Relaxed structures: Nb2CAs

In Nb2CAs, every C atom was replaced by B, Si or Ge. Each began in the structure of Nb2CAs, and the atoms and the lattice relaxed within its symmetry.

Nb2SiAs (P63/mmc), relaxed in r2SCAN (VASP):
{"group": "P6_3/mmc", "cell": {"a": 3.663, "c": 12.058}, "sites": [["As", "2d", "1/3", "2/3", 0.75], ["Nb", "4f", "1/3", "2/3", 0.111], ["Si", "2a", 0, 0, 0]]}

Nb2GeAs (P63/mmc), unstable to distortion according to a learned potential, relaxed in PBEsol (Quantum ESPRESSO):
{"group": "P6_3/mmc", "cell": {"a": 3.674, "c": 12.092}, "sites": [["As", "2d", "1/3", "2/3", 0.75], ["Ge", "2a", 0, 0, 0], ["Nb", "4f", "1/3", "2/3", 0.116]]}

Nb2BAs (P63/mmc), held on the lattice of Nb2CAs, relaxed in r2SCAN (VASP):
{"group": "P6_3/mmc", "cell": {"a": 3.342, "c": 11.884}, "sites": [["As", "2d", "1/3", "2/3", 0.75], ["B", "2a", 0, 0, 0], ["Nb", "4f", "1/3", "2/3", 0.1009]]}
